Relaxed structures from a DFT study of W on In's site in ZnInGaO4 (R3m)

They can include metastable forms and reference structures, such as a clean host or a free molecule. Learned potentials proposed many of the starting structures, and made any amorphous part.

A periodic cell (Ga9In8O36WZn9, charge +3), relaxed in r2SCAN:
63
Lattice="-4.966 -8.6013 0 4.966 -8.6013 0 -1.6553 -4.7785 8.5883" pbc="T T T"
Zn -3.289 -5.733 0.05
Zn -1.645 -2.888 0.047
Zn 0.013 -11.477 0.123
O 0.007 -15.252 0.488
O -1.675 -12.439 0.543
O -3.276 -9.578 0.506
O 3.281 -9.584 0.487
O 0.003 -9.533 0.542
O 1.661 -6.694 0.543
O 1.691 -12.445 0.588
O -1.654 -6.689 0.581
O 0 -3.825 0.581
O -0.004 -17.2 2.346
Ga -0.002 -15.313 2.445
O 0.003 -11.47 2.441
Ga -3.327 -9.547 2.449
Ga 3.329 -9.543 2.444
Ga -1.652 -12.422 2.504
Ga 1.654 -12.422 2.539
Ga 0 -9.561 2.504
Ga -1.662 -6.697 2.548
Ga 1.669 -6.698 2.52
Ga 0.004 -3.812 2.549
O -1.626 -14.354 2.589
O 1.625 -14.356 2.607
O -3.308 -11.44 2.611
O 3.315 -11.429 2.606
O -1.678 -8.616 2.609
O 1.687 -8.618 2.592
O 0.008 -5.739 2.596
O -1.418 -18.016 4.518
O -0.005 -15.567 4.517
O -3.261 -15.32 4.535
O -4.972 -12.377 4.542
O -1.613 -12.403 4.454
O 1.624 -12.405 4.475
O 0.002 -9.606 4.454
O -3.54 -9.424 4.506
O -1.698 -6.708 4.542
In -1.666 -14.289 5.475
In 1.667 -14.298 5.496
In -3.276 -11.484 5.459
In 3.285 -11.496 5.498
In -1.624 -8.623 5.459
In 1.609 -8.615 5.473
W -0.013 -17.194 5.646
In -0.005 -11.466 5.559
In 0.001 -5.734 5.584
O -0.006 -13.453 6.539
O 1.715 -10.47 6.539
O -1.425 -16.379 6.628
O -3.292 -13.355 6.583
O -1.72 -10.474 6.562
O -4.953 -10.251 6.6
O -3.529 -7.787 6.599
O -0.01 -7.673 6.582
O -1.672 -4.768 6.605
Zn -3.302 -13.369 8.546
Zn -0.007 -13.381 8.532
Zn 1.652 -10.506 8.533
Zn -0.005 -7.659 8.546
Zn -1.66 -10.511 8.57
Zn -1.648 -4.783 8.578

A periodic cell (Ga9In8O36WZn9, charge +1, atomic moments summing to 1.9 μB), relaxed in r2SCAN:
63
Lattice="-4.966 -8.6013 0 4.966 -8.6013 0 -1.6553 -4.7785 8.5883" pbc="T T T"
Zn 0.007 -11.472 0.012
Zn -4.957 -8.607 0.01
Zn -0.004 -5.733 0.001
O 0.015 -15.265 0.525
O -1.664 -12.434 0.548
O -3.282 -9.575 0.543
O 3.296 -9.584 0.527
O 0.005 -9.544 0.547
O 1.67 -12.435 0.574
O -1.675 -6.683 0.564
O 1.664 -6.696 0.553
O -0.016 -3.811 0.565
O 0.011 -17.207 2.406
Ga 0 -15.307 2.495
O -1.637 -14.35 2.55
Ga -1.649 -12.43 2.513
Ga 1.653 -12.422 2.528
O 0.001 -11.468 2.466
Ga -3.304 -9.56 2.508
Ga 0.009 -9.558 2.512
Ga 3.325 -9.547 2.495
Ga -1.664 -6.69 2.532
Ga 1.658 -6.691 2.522
O -0.004 -5.732 2.519
Ga -0.004 -3.816 2.532
O 1.634 -14.346 2.578
O -3.307 -11.467 2.557
O 3.31 -11.444 2.577
O -1.655 -8.604 2.555
O 1.677 -8.609 2.551
O -1.536 -18.046 4.506
O -0.039 -15.447 4.507
O -3.326 -15.282 4.487
O -4.976 -12.41 4.501
O -1.629 -12.429 4.469
O 1.646 -12.418 4.474
O 0.017 -9.579 4.466
O -3.384 -9.515 4.5
O -1.675 -6.69 4.502
In -1.671 -14.338 5.539
In 1.654 -14.33 5.526
In -3.286 -11.472 5.513
In 3.306 -11.47 5.526
In -1.636 -8.621 5.514
In 1.648 -8.586 5.537
W -0.002 -17.2 5.571
In 0.009 -11.47 5.566
In -0.011 -5.73 5.578
O -1.591 -16.281 6.586
O -3.31 -13.362 6.602
O 0.01 -13.412 6.58
O -1.654 -10.511 6.607
O 1.693 -10.501 6.58
O -4.923 -10.371 6.563
O -3.413 -7.75 6.565
O -0.014 -7.654 6.603
O -1.67 -4.769 6.619
Zn -3.304 -13.371 8.566
Zn 0.004 -13.385 8.553
Zn -4.96 -10.496 8.559
Zn 1.66 -10.513 8.553
Zn -3.323 -7.661 8.559
Zn -0.005 -7.658 8.566

A periodic cell (Ga9In8O36WZn9, charge +2, atomic moments summing to 1 μB), relaxed in r2SCAN:
63
Lattice="-4.966 -8.6013 0 4.966 -8.6013 0 -1.6553 -4.7785 8.5883" pbc="T T T"
Zn 0.012 -11.476 0.043
Zn -3.297 -5.725 0
O 0.014 -15.266 0.499
O -1.668 -12.437 0.543
O -3.283 -9.578 0.522
O 3.288 -9.588 0.506
O 0 -9.543 0.541
O 1.66 -6.696 0.547
O 1.679 -12.443 0.573
O -1.668 -6.688 0.566
O -0.007 -3.815 0.566
O -0.001 -17.208 2.382
Ga 0.001 -15.316 2.462
Ga -1.647 -12.429 2.504
Ga 1.652 -12.427 2.525
O 0.003 -11.471 2.454
Ga -3.319 -9.553 2.473
Ga 0.002 -9.563 2.506
Ga 3.322 -9.551 2.47
Ga -1.662 -6.696 2.536
Ga 1.664 -6.696 2.52
Ga 0.001 -3.813 2.533
O -1.627 -14.356 2.563
O 1.629 -14.356 2.587
O -3.305 -11.453 2.59
O 3.31 -11.443 2.588
O -1.669 -8.613 2.578
O 1.678 -8.616 2.564
O 0.002 -5.734 2.55
O -1.493 -18.05 4.513
O -0.008 -15.515 4.516
O -3.289 -15.301 4.506
O -4.97 -12.393 4.519
O -1.623 -12.426 4.461
O 1.632 -12.421 4.471
O 0.005 -9.588 4.463
O -3.467 -9.461 4.505
O -1.677 -6.698 4.515
In -1.663 -14.326 5.517
In 1.662 -14.322 5.518
In -3.282 -11.48 5.484
In 3.289 -11.485 5.509
In -1.635 -8.617 5.499
In 1.638 -8.606 5.511
W -0.003 -17.207 5.59
In -0.003 -11.471 5.562
In 0 -5.733 5.577
O -1.502 -16.342 6.59
O -3.299 -13.361 6.59
O -0.001 -13.434 6.562
O -1.696 -10.497 6.583
O 1.693 -10.495 6.563
O -4.959 -10.303 6.561
O -3.468 -7.752 6.566
O -0.006 -7.665 6.591
O -1.668 -4.77 6.605
Zn -0.004 -13.386 8.547
Zn 1.655 -10.514 8.545
Zn -3.304 -13.373 8.555
Zn -1.661 -10.513 8.581
Zn -3.316 -7.667 8.581
Zn -0.003 -7.659 8.554
Zn -1.652 -4.79 8.582

A periodic cell (Ga9In8O36WZn9, charge +1, atomic moments summing to 1.9 μB), relaxed in r2SCAN:
63
Lattice="-4.966 -8.6013 0 4.966 -8.6013 0 -1.6553 -4.7785 8.5883" pbc="T T T"
O 0.015 -15.334 0.535
O -1.649 -12.414 0.497
O 1.642 -12.432 0.528
O -0.02 -9.592 0.499
O 3.339 -9.572 0.536
O -1.708 -6.675 0.511
O 1.633 -6.697 0.534
O -0.052 -3.811 0.509
O -3.385 -9.532 0.576
Ga -0.009 -15.27 2.477
O -1.663 -14.339 2.453
O 1.636 -14.338 2.528
Ga -1.66 -12.428 2.488
Ga 1.636 -12.428 2.494
O -3.321 -11.481 2.462
O -0.014 -11.475 2.494
O 3.291 -11.474 2.522
Ga -3.305 -9.575 2.501
Ga -0.012 -9.574 2.491
Ga 3.275 -9.584 2.479
O -1.663 -8.608 2.46
O 1.642 -8.618 2.457
Ga -1.679 -6.692 2.489
Ga 1.64 -6.698 2.502
O -0.021 -5.738 2.49
Ga -0.023 -3.825 2.488
O -0.018 -17.208 2.841
O 1.63 -12.422 4.448
O -1.694 -18.153 4.463
O -3.309 -15.307 4.455
O -0.039 -15.281 4.462
O -4.969 -12.41 4.455
O -1.676 -12.437 4.451
O -3.308 -9.572 4.469
O -0.013 -9.554 4.453
O -1.68 -6.717 4.456
W -0.018 -17.206 5.223
In 1.638 -14.33 5.501
In -0.018 -11.473 5.524
In 3.287 -11.477 5.506
In -0.013 -5.74 5.487
In -1.682 -14.323 5.561
In -3.316 -11.492 5.551
In -1.65 -8.606 5.554
In 1.62 -8.606 5.561
O -1.518 -16.339 6.462
O -4.985 -10.332 6.46
O -3.488 -7.737 6.459
O -3.35 -13.394 6.611
O -0.004 -13.391 6.591
O -1.673 -10.517 6.59
O 1.651 -10.524 6.592
O -0.018 -7.623 6.61
O -1.668 -4.786 6.553
Zn -0.017 -19.083 8.468
Zn -1.643 -16.269 8.474
Zn 1.608 -16.269 8.47
Zn 3.291 -13.388 8.484
Zn -3.341 -13.386 8.586
Zn -0.019 -13.387 8.559
Zn -1.678 -10.52 8.561
Zn 1.634 -10.523 8.561
Zn -0.025 -7.643 8.584

A periodic cell (Ga25In24O100WZn25, charge +3), relaxed in r2SCAN:
175
Lattice="-8.2766 -4.7785 8.5883 0 9.557 8.5883 -8.2766 4.7785 -8.5883" pbc="T T T"
Ga -9.907 3.834 -6.159
O -8.275 4.779 -6.2
Ga -8.272 6.664 -6.159
Ga -6.642 3.836 -6.15
O -9.69 3.959 -4.052
O -6.853 3.958 -4.055
O -8.273 6.414 -4.052
In -13.258 1.899 -3.082
In -9.96 1.881 -3.084
In -6.587 1.883 -3.086
In -3.29 1.9 -3.084
In -11.626 4.763 -3.087
In -4.923 4.764 -3.085
In -9.937 7.688 -3.087
In -6.609 7.686 -3.084
In -8.273 10.533 -3.083
W -8.276 4.779 -2.93
O -11.522 2.902 -2.035
O -5.022 2.9 -2.036
O -8.27 3.133 -1.964
O -9.692 5.596 -1.96
O -6.848 5.597 -1.964
O -8.274 8.528 -2.035
Zn -6.611 -0.003 0.004
Zn -11.598 2.859 -0.024
Zn -4.947 2.857 -0.026
Zn -11.583 8.609 0.004
Zn -8.274 8.615 -0.024
Zn -8.273 2.867 0.111
Zn -9.929 5.733 0.115
Zn -6.619 5.733 0.11
O -9.942 1.927 0.542
O -6.603 1.927 0.543
O -11.579 4.758 0.542
O -4.969 4.757 0.543
O -9.909 7.65 0.542
O -6.638 7.648 0.541
O -13.256 1.901 0.56
O -3.288 1.9 0.561
O -8.274 4.778 0.588
O -8.274 10.531 0.56
Ga -11.589 -0.959 2.512
Ga -8.273 -0.952 2.519
Ga -4.958 -0.959 2.512
O -9.938 0.006 2.493
O -6.607 0.006 2.496
Ga -13.264 1.896 2.521
Ga -9.942 1.908 2.538
Ga -6.603 1.908 2.538
Ga -3.28 1.895 2.521
O -11.618 2.846 2.537
O -4.926 2.845 2.537
O -8.273 2.855 2.494
Ga -14.899 4.774 2.513
Ga -11.594 4.767 2.539
Ga -4.953 4.766 2.538
Ga -1.648 4.774 2.512
O -13.239 5.721 2.495
O -9.938 5.738 2.489
O -6.609 5.737 2.494
O -3.308 5.72 2.495
Ga -13.235 7.642 2.52
Ga -3.312 7.642 2.519
Ga -9.924 7.658 2.539
Ga -6.623 7.657 2.538
O -11.573 8.606 2.495
O -8.273 8.64 2.536
O -4.973 8.605 2.493
Ga -11.583 10.517 2.513
Ga -8.273 10.54 2.521
Ga -4.964 10.517 2.512
O -13.284 -0.019 2.603
O -3.261 -0.021 2.605
O -14.933 2.835 2.603
O -1.612 2.836 2.604
Ga -8.273 4.777 2.569
O -9.921 11.516 2.604
O -6.624 11.516 2.603
O -11.582 -0.962 4.462
O -4.967 -0.963 4.463
O -8.274 -0.946 4.465
O -13.298 1.878 4.53
O -9.939 1.915 4.487
O -6.609 1.915 4.488
O -3.248 1.876 4.532
O -14.899 4.782 4.463
O -11.586 4.768 4.487
O -8.275 4.778 4.49
O -4.962 4.767 4.488
O -1.649 4.784 4.463
O -13.231 7.64 4.465
O -3.317 7.64 4.464
O -9.922 7.65 4.487
O -6.627 7.651 4.487
O -11.591 10.512 4.463
O -4.957 10.512 4.462
O -8.275 10.579 4.529
In -8.274 -2.868 5.511
In -9.921 0.004 5.546
In -6.628 0.004 5.545
In -13.231 5.739 5.546
In -3.317 5.739 5.545
In -14.895 8.6 5.511
In -11.585 8.59 5.546
In -4.964 8.59 5.546
In -1.653 8.6 5.511
In -11.578 2.87 5.579
In -8.274 2.865 5.573
In -4.969 2.87 5.581
In -9.93 5.734 5.575
In -6.618 5.734 5.573
In -8.274 8.593 5.579
O -9.942 -1.916 6.575
O -6.605 -1.916 6.576
O -11.614 0.94 6.613
O -8.274 0.945 6.62
O -4.934 0.939 6.614
O -13.267 3.805 6.614
O -9.931 3.821 6.623
O -6.616 3.821 6.623
O -3.279 3.804 6.614
O -14.905 6.68 6.577
O -11.593 6.694 6.62
O -8.274 6.692 6.623
O -4.955 6.694 6.62
O -1.642 6.679 6.576
O -13.237 9.569 6.577
O -9.928 9.588 6.614
O -6.62 9.589 6.613
O -3.311 9.569 6.575
Zn -9.932 -1.913 8.522
Zn -6.614 -1.913 8.524
Zn -14.898 6.688 8.526
Zn -1.649 6.686 8.524
Zn -13.24 9.559 8.526
Zn -3.309 9.56 8.523
Zn -8.273 0.942 8.589
Zn -11.578 0.951 8.592
Zn -4.97 0.951 8.592
Zn -13.238 3.83 8.594
Zn -9.927 3.822 8.594
Zn -6.616 3.822 8.594
Zn -11.594 6.695 8.589
Zn -8.271 6.689 8.594
Zn -4.951 6.696 8.589
Zn -9.936 9.551 8.594
O -8.274 -2.854 9.087
O -9.933 -0.037 9.149
O -6.614 -0.037 9.149
O -11.594 2.859 9.138
O -8.272 2.853 9.134
O -4.95 2.859 9.139
O -13.273 5.748 9.149
O -9.939 5.74 9.133
O -6.605 5.74 9.134
O -3.274 5.748 9.149
O -14.884 8.594 9.092
O -11.613 8.622 9.149
O -8.272 8.614 9.139
O -4.934 8.623 9.149
O -1.665 8.594 9.087
O -8.273 0.947 11.084
Ga -8.273 2.867 11.094
O -9.934 3.818 11.077
O -6.611 3.818 11.078
Ga -9.927 5.733 11.093
Ga -6.619 5.732 11.094
O -11.59 6.692 11.083
O -8.273 6.696 11.078
O -4.955 6.693 11.084
O -8.274 2.871 13.036
O -9.925 5.731 13.036
O -6.623 5.731 13.036
O -8.273 4.777 15.156
Zn -8.272 4.777 17.104

A periodic cell (Ga25In24O100WZn25, charge +1, atomic moments summing to 1.9 μB), relaxed in r2SCAN:
175
Lattice="-8.2766 -4.7785 8.5883 0 9.557 8.5883 -8.2766 4.7785 -8.5883" pbc="T T T"
Ga -9.911 3.836 -6.093
Ga -6.619 3.822 -6.074
O -8.263 4.771 -6.149
Ga -8.276 6.667 -6.093
O -9.814 3.934 -4.077
O -6.692 3.864 -4.084
O -8.313 6.534 -4.078
In -13.242 1.911 -3.051
In -9.93 1.911 -3.056
In -6.599 1.903 -3.06
In -4.947 4.764 -3.06
In -6.62 7.646 -3.057
In -8.275 10.513 -3.051
In -3.296 1.903 -3.048
In -11.603 4.791 -3.04
W -8.265 4.773 -3.025
In -9.95 7.654 -3.04
O -11.55 2.874 -2.003
O -4.961 2.865 -1.991
O -8.239 3.014 -2.013
O -6.73 5.629 -2.013
O -9.86 5.693 -2.014
O -8.264 8.566 -2.003
Zn -11.59 2.865 -0.019
Zn -8.278 2.883 -0.002
Zn -4.961 2.865 -0.014
Zn -9.929 5.733 -0.013
Zn -6.635 5.728 -0.003
Zn -8.276 8.605 -0.018
O -9.928 1.922 0.54
O -6.629 1.92 0.54
O -11.583 4.776 0.543
O -4.977 4.781 0.54
O -9.927 7.644 0.543
O -6.628 7.637 0.54
O -13.247 1.911 0.559
O -3.303 1.907 0.561
O -8.282 4.782 0.561
O -8.278 10.518 0.559
Ga -11.582 -0.958 2.519
Ga -8.272 -0.955 2.521
Ga -4.959 -0.955 2.522
O -13.248 -0.006 2.537
O -9.929 0.004 2.498
O -6.613 0.004 2.502
O -3.286 -0.01 2.539
Ga -13.25 1.906 2.528
Ga -9.932 1.912 2.523
Ga -6.62 1.913 2.522
Ga -3.304 1.908 2.529
O -14.919 2.85 2.55
O -11.596 2.86 2.512
O -8.277 2.867 2.506
O -4.961 2.865 2.5
O -1.634 2.851 2.538
Ga -14.9 4.774 2.523
Ga -11.587 4.777 2.523
Ga -8.279 4.781 2.532
Ga -4.967 4.778 2.522
Ga -1.652 4.773 2.522
O -13.243 5.728 2.504
O -9.935 5.737 2.504
O -6.621 5.735 2.506
O -3.309 5.726 2.502
Ga -13.241 7.645 2.524
Ga -9.93 7.648 2.523
Ga -6.622 7.646 2.523
Ga -3.308 7.642 2.521
O -11.581 8.605 2.504
O -8.275 8.614 2.512
O -4.968 8.598 2.498
Ga -11.584 10.518 2.523
Ga -8.275 10.523 2.528
Ga -4.961 10.51 2.519
O -6.618 11.477 2.537
O -9.927 11.496 2.55
O -11.577 -0.963 4.469
O -8.272 -0.953 4.471
O -4.957 -0.954 4.474
O -13.267 1.904 4.496
O -9.937 1.911 4.476
O -6.621 1.914 4.475
O -3.317 1.916 4.484
O -14.901 4.77 4.473
O -11.589 4.774 4.477
O -8.28 4.781 4.478
O -4.968 4.778 4.475
O -1.652 4.771 4.474
O -13.236 7.643 4.474
O -3.31 7.641 4.471
O -9.928 7.651 4.477
O -6.623 7.652 4.476
O -11.58 10.521 4.473
O -8.282 10.539 4.496
O -4.955 10.508 4.469
In -8.27 -2.869 5.538
In -9.925 0 5.547
In -6.622 0.004 5.545
In -13.239 5.731 5.548
In -3.314 5.733 5.544
In -14.894 8.6 5.537
In -11.582 8.601 5.548
In -4.963 8.596 5.547
In -1.65 8.598 5.538
In -11.586 2.867 5.555
In -8.279 2.868 5.551
In -4.976 2.874 5.556
In -9.933 5.735 5.552
In -6.623 5.737 5.551
In -8.275 8.601 5.556
O -9.926 -1.913 6.6
O -6.61 -1.91 6.598
O -11.598 0.95 6.607
O -8.276 0.954 6.612
O -4.966 0.958 6.616
O -13.256 3.806 6.61
O -9.934 3.823 6.611
O -6.627 3.827 6.612
O -3.312 3.822 6.616
O -14.898 6.682 6.599
O -11.589 6.691 6.611
O -8.277 6.693 6.611
O -4.963 6.691 6.612
O -1.651 6.681 6.598
O -13.235 9.562 6.599
O -9.923 9.578 6.61
O -6.621 9.57 6.607
O -3.307 9.553 6.6
Zn -9.931 -1.914 8.564
Zn -6.621 -1.913 8.561
Zn -11.585 0.953 8.58
Zn -8.277 0.951 8.58
Zn -4.972 0.956 8.586
Zn -13.24 3.821 8.582
Zn -9.929 3.822 8.58
Zn -6.622 3.824 8.581
Zn -3.314 3.828 8.586
Zn -14.897 6.688 8.565
Zn -11.587 6.69 8.58
Zn -8.274 6.688 8.58
Zn -4.962 6.693 8.581
Zn -1.653 6.691 8.561
Zn -13.24 9.557 8.565
Zn -9.929 9.556 8.582
Zn -6.618 9.557 8.58
Zn -3.308 9.558 8.564
O -8.274 -2.865 9.122
O -9.933 -0.013 9.145
O -6.622 -0.015 9.148
O -11.587 2.863 9.14
O -8.275 2.862 9.142
O -4.964 2.867 9.145
O -13.25 5.735 9.142
O -9.931 5.734 9.14
O -6.615 5.736 9.142
O -3.297 5.743 9.149
O -14.884 8.593 9.132
O -11.591 8.608 9.142
O -8.272 8.603 9.14
O -4.955 8.61 9.145
O -1.656 8.599 9.122
O -8.276 0.952 11.095
Ga -8.275 2.866 11.109
O -9.931 3.82 11.091
O -6.618 3.822 11.093
Ga -9.928 5.732 11.108
Ga -6.619 5.734 11.109
O -11.585 6.689 11.088
O -8.273 6.691 11.091
O -4.961 6.692 11.095
O -8.273 2.864 13.058
O -9.925 5.731 13.057
O -6.616 5.734 13.058
O -8.27 4.775 15.185
Zn -8.267 4.773 17.149

A periodic cell (Ga25In24O100WZn25, charge +2, atomic moments summing to 0.9 μB), relaxed in r2SCAN:
175
Lattice="-8.2766 -4.7785 8.5883 0 9.557 8.5883 -8.2766 4.7785 -8.5883" pbc="T T T"
O -8.273 4.777 -6.165
Ga -9.911 3.834 -6.114
Ga -6.635 3.834 -6.111
Ga -8.273 6.665 -6.122
O -9.767 3.926 -4.064
O -6.78 3.924 -4.067
O -8.275 6.475 -4.06
In -13.252 1.905 -3.06
In -9.951 1.89 -3.067
In -6.595 1.89 -3.071
In -3.295 1.905 -3.059
In -11.613 4.777 -3.058
In -4.936 4.777 -3.06
In -9.945 7.669 -3.055
In -6.603 7.669 -3.056
In -8.274 10.523 -3.062
W -8.274 4.777 -2.99
O -11.543 2.887 -2.014
O -5.003 2.887 -2.013
O -8.273 3.082 -2.009
O -9.768 5.638 -2.002
O -6.781 5.637 -2.004
O -8.274 8.547 -2.017
Zn -11.593 2.863 -0.021
Zn -8.273 2.878 0.039
Zn -4.956 2.864 -0.02
Zn -9.922 5.732 0.038
Zn -6.626 5.732 0.03
Zn -8.273 8.61 -0.021
O -9.929 1.923 0.537
O -6.619 1.922 0.537
O -11.578 4.772 0.539
O -4.971 4.774 0.539
O -9.919 7.645 0.54
O -6.629 7.644 0.539
O -13.249 1.908 0.561
O -3.3 1.907 0.561
O -8.272 4.779 0.567
O -8.275 10.522 0.56
Ga -11.587 -0.958 2.518
Ga -8.273 -0.955 2.52
Ga -4.961 -0.958 2.518
O -9.934 0.004 2.498
O -6.612 0.004 2.499
Ga -13.254 1.903 2.529
Ga -9.934 1.911 2.526
Ga -6.613 1.911 2.526
Ga -3.293 1.903 2.529
O -11.602 2.856 2.516
O -8.273 2.864 2.503
O -4.945 2.857 2.515
Ga -14.899 4.776 2.519
Ga -11.588 4.775 2.526
Ga -8.273 4.78 2.541
Ga -4.96 4.775 2.526
Ga -1.648 4.775 2.519
O -13.24 5.726 2.501
O -9.932 5.737 2.498
O -6.614 5.738 2.504
O -3.306 5.725 2.501
Ga -13.24 7.645 2.521
Ga -3.307 7.644 2.521
Ga -9.927 7.652 2.527
Ga -6.62 7.652 2.526
O -11.578 8.604 2.499
O -8.273 8.626 2.521
O -4.968 8.604 2.498
Ga -11.586 10.516 2.517
Ga -8.273 10.531 2.528
Ga -4.961 10.516 2.517
O -13.267 -0.013 2.561
O -3.279 -0.013 2.559
O -14.925 2.845 2.564
O -1.622 2.845 2.563
O -9.926 11.501 2.564
O -6.62 11.5 2.565
O -11.587 -0.959 4.47
O -4.96 -0.958 4.47
O -8.274 -0.95 4.468
O -13.274 1.895 4.508
O -9.936 1.913 4.478
O -6.612 1.914 4.478
O -3.275 1.895 4.508
O -14.9 4.774 4.471
O -11.586 4.773 4.478
O -8.276 4.78 4.48
O -4.961 4.772 4.479
O -1.648 4.773 4.471
O -13.235 7.642 4.469
O -3.312 7.641 4.47
O -9.925 7.652 4.479
O -6.623 7.654 4.479
O -11.589 10.516 4.468
O -4.957 10.515 4.467
O -8.275 10.562 4.513
In -8.274 -2.869 5.525
In -9.922 0.004 5.545
In -6.625 0.004 5.544
In -13.233 5.737 5.545
In -3.315 5.736 5.545
In -14.897 8.601 5.525
In -11.585 8.594 5.546
In -4.962 8.593 5.546
In -1.651 8.601 5.526
In -11.577 2.872 5.564
In -8.274 2.868 5.556
In -4.972 2.872 5.564
In -9.929 5.736 5.558
In -6.619 5.735 5.556
In -8.274 8.595 5.564
O -9.936 -1.91 6.591
O -6.611 -1.91 6.59
O -11.601 0.951 6.611
O -8.274 0.953 6.613
O -4.947 0.952 6.613
O -13.251 3.811 6.614
O -9.928 3.824 6.614
O -6.62 3.825 6.614
O -3.298 3.81 6.615
O -14.899 6.681 6.589
O -11.588 6.692 6.613
O -8.274 6.691 6.614
O -4.961 6.692 6.614
O -1.649 6.68 6.59
O -13.236 9.563 6.59
O -9.924 9.578 6.61
O -6.624 9.579 6.609
O -3.312 9.562 6.592
Zn -6.617 -1.912 8.55
Zn -9.931 -1.913 8.551
Zn -11.577 0.956 8.586
Zn -8.274 0.951 8.582
Zn -4.971 0.956 8.587
Zn -13.234 3.828 8.589
Zn -9.926 3.824 8.584
Zn -6.622 3.824 8.583
Zn -3.313 3.829 8.589
Zn -14.897 6.689 8.55
Zn -11.588 6.693 8.582
Zn -8.274 6.687 8.584
Zn -4.961 6.693 8.582
Zn -1.652 6.689 8.551
Zn -13.241 9.559 8.552
Zn -9.932 9.553 8.585
Zn -6.616 9.553 8.584
Zn -3.308 9.559 8.553
O -8.274 -2.862 9.107
O -9.931 -0.021 9.147
O -6.618 -0.021 9.147
O -11.587 2.864 9.141
O -8.274 2.86 9.14
O -4.961 2.864 9.141
O -13.258 5.744 9.146
O -9.935 5.737 9.139
O -6.614 5.737 9.14
O -3.291 5.743 9.146
O -14.888 8.597 9.113
O -11.6 8.614 9.145
O -8.273 8.606 9.139
O -4.949 8.613 9.145
O -1.659 8.597 9.111
O -8.273 0.951 11.093
Ga -8.274 2.868 11.105
O -9.93 3.821 11.089
O -6.616 3.821 11.089
Ga -9.928 5.733 11.105
Ga -6.62 5.733 11.105
O -11.586 6.692 11.089
O -8.273 6.692 11.088
O -4.96 6.692 11.091
O -8.274 2.865 13.051
O -9.929 5.734 13.051
O -6.619 5.734 13.051
O -8.273 4.777 15.173
Zn -8.273 4.775 17.127

A periodic cell (Ga9In8O36WZn9, charge +3), relaxed in r2SCAN:
63
Lattice="-4.966 -8.6013 0 4.966 -8.6013 0 -1.6553 -4.7785 8.5883" pbc="T T T"
Zn -3.281 -5.718 0.02
Zn -1.655 -2.904 0.02
Zn 0.012 -11.477 0.077
O 0.002 -15.248 0.428
O 3.275 -9.584 0.428
O -1.667 -12.437 0.542
O -3.28 -9.576 0.48
O 0.005 -9.543 0.541
O 1.657 -6.694 0.539
O 1.677 -12.439 0.601
O -1.651 -6.682 0.576
O -0.004 -3.834 0.576
O -0.011 -17.196 2.297
Ga -0.003 -15.307 2.36
Ga -3.327 -9.547 2.411
Ga 3.323 -9.546 2.36
Ga -1.654 -12.424 2.499
Ga 1.653 -12.423 2.541
O -0.002 -11.467 2.49
Ga 0.001 -9.559 2.498
Ga -1.665 -6.701 2.545
Ga 1.675 -6.702 2.517
Ga 0.005 -3.809 2.545
O -1.618 -14.364 2.573
O 1.616 -14.369 2.59
O -3.311 -11.432 2.579
O 3.32 -11.417 2.587
O -1.687 -8.619 2.578
O 1.699 -8.621 2.575
O 0.011 -5.741 2.613
O -1.65 -12.419 4.446
O -0.003 -9.565 4.446
O -1.399 -18.007 4.525
O -0.004 -15.59 4.524
O -3.258 -15.322 4.525
O -4.969 -12.369 4.531
O 1.651 -12.421 4.468
O -3.571 -9.408 4.502
O -1.704 -6.715 4.531
In -1.672 -14.305 5.498
In 1.665 -14.313 5.521
In -3.29 -11.479 5.496
In -0.009 -11.463 5.492
In 3.295 -11.488 5.523
In -1.636 -8.614 5.498
In 1.62 -8.603 5.497
W -0.02 -17.192 5.612
In 0.002 -5.735 5.565
O -0.012 -13.436 6.519
O 1.697 -10.474 6.52
O -1.436 -16.373 6.625
O -3.3 -13.362 6.586
O -1.708 -10.483 6.553
O -4.946 -10.267 6.6
O -3.512 -7.787 6.6
O -0.009 -7.663 6.586
O -1.663 -4.774 6.588
Zn -0.024 -13.371 8.513
Zn 1.632 -10.497 8.514
Zn -1.644 -4.786 8.548
Zn -3.298 -13.363 8.551
Zn -1.658 -10.514 8.568
Zn -0.009 -7.665 8.551

A periodic cell (Ga9In8O36WZn9, charge +3), relaxed in HSE06:
63
Lattice="-4.966 -8.6013 0 4.966 -8.6013 0 -1.6553 -4.7785 8.5883" pbc="T T T"
Zn 0.013 -11.477 0.127
Zn -3.289 -5.726 0.055
Zn -1.652 -2.89 0.054
O 0.007 -15.256 0.49
O -1.673 -12.437 0.547
O -3.282 -9.574 0.51
O 3.283 -9.582 0.49
O 0.002 -9.536 0.547
O 1.659 -6.693 0.544
O 1.685 -12.442 0.605
O -1.655 -6.688 0.585
O -0.001 -3.825 0.585
O -0.003 -17.2 2.356
Ga -0.003 -15.314 2.438
Ga -3.327 -9.547 2.446
Ga 3.33 -9.543 2.438
Ga -1.653 -12.425 2.5
Ga 1.655 -12.423 2.543
O 0.001 -11.469 2.457
Ga 0.002 -9.558 2.5
Ga -1.659 -6.7 2.547
Ga 1.672 -6.699 2.517
Ga 0.007 -3.813 2.547
O -1.625 -14.357 2.59
O 1.626 -14.362 2.605
O -3.307 -11.439 2.608
O 3.319 -11.429 2.605
O -1.679 -8.618 2.607
O 1.689 -8.616 2.592
O 0.011 -5.74 2.61
O -1.413 -18.013 4.526
O -0.005 -15.574 4.526
O -3.256 -15.322 4.544
O -4.969 -12.374 4.547
O -1.622 -12.407 4.453
O 1.633 -12.411 4.475
O 0.001 -9.594 4.453
O -3.543 -9.423 4.519
O -1.7 -6.712 4.547
In -1.663 -14.291 5.477
In 1.663 -14.303 5.497
In -3.276 -11.479 5.464
In -0.004 -11.466 5.539
In 3.286 -11.49 5.498
In -1.629 -8.625 5.465
In 1.614 -8.616 5.475
W -0.015 -17.193 5.64
In 0.002 -5.735 5.588
O -0.006 -13.445 6.524
O -1.711 -10.48 6.547
O 1.709 -10.473 6.524
O -1.403 -16.39 6.62
O -3.29 -13.355 6.573
O -4.954 -10.232 6.592
O -3.547 -7.795 6.592
O -0.01 -7.674 6.573
O -1.673 -4.767 6.586
Zn -3.303 -13.368 8.549
Zn -0.01 -13.381 8.53
Zn 1.651 -10.504 8.531
Zn -0.006 -7.658 8.548
Zn -1.663 -10.509 8.571
Zn -1.652 -4.781 8.568
